Relaxed structures: MgZn5O6

In MgZn5O6, one O atom in 18 (site 2 of 6) was replaced by F or Cl. All runs used one cell of 36 atoms, in which the atoms and the lattice relaxed.

F substituting for O (site 2 of 6) in MgZn5O6 (P3m1), 1 in 18, relaxed in PBEsol (GPAW):
{"group": "P31m", "cell": {"a": 5.643, "c": 15.697}, "sites": [["F", "1a", 0, 0, 0.8716], ["Mg", "1a", 0, 0, 0.6665], ["Mg", "2b", "1/3", "2/3", 0.6643], ["O", "1a", 0, 0, 0.205], ["O", "1a", 0, 0, 0.5408], ["O", "2b", "1/3", "2/3", 0.207], ["O", "2b", "1/3", "2/3", 0.5392], ["O", "2b", "1/3", "2/3", 0.8749], ["O", "3c", 0, 0.6651, 0.0405], ["O", "3c", 0, 0.6663, 0.7054], ["O", "3c", 0, 0.6676, 0.3722], ["Zn", "1a", 0, 0, 0.0153], ["Zn", "1a", 0, 0, 0.3322], ["Zn", "2b", "1/3", "2/3", 0.003], ["Zn", "2b", "1/3", "2/3", 0.3339], ["Zn", "3c", 0, 0.6389, 0.8288], ["Zn", "3c", 0, 0.6641, 0.1692], ["Zn", "3c", 0, 0.6679, 0.4978]]}

Cl substituting for O (site 2 of 6) in MgZn5O6 (P3m1), 1 in 18, relaxed in PBEsol (GPAW):
{"group": "P31m", "cell": {"a": 5.676, "c": 15.848}, "sites": [["Cl", "1a", 0, 0, 0.8766], ["Mg", "1a", 0, 0, 0.6663], ["Mg", "2b", "1/3", "2/3", 0.6582], ["O", "1a", 0, 0, 0.2028], ["O", "1a", 0, 0, 0.5411], ["O", "2b", "1/3", "2/3", 0.2103], ["O", "2b", "1/3", "2/3", 0.5349], ["O", "2b", "1/3", "2/3", 0.8757], ["O", "3c", 0, 0.3299, 0.3715], ["O", "3c", 0, 0.3394, 0.7014], ["O", "3c", 0, 0.3407, 0.0449], ["Zn", "1a", 0, 0, 0.0344], ["Zn", "1a", 0, 0, 0.3302], ["Zn", "2b", "1/3", "2/3", 0.0048], ["Zn", "2b", "1/3", "2/3", 0.3361], ["Zn", "3c", 0, 0.329, 0.4959], ["Zn", "3c", 0, 0.3421, 0.1728], ["Zn", "3c", 0, 0.3931, 0.8225]]}
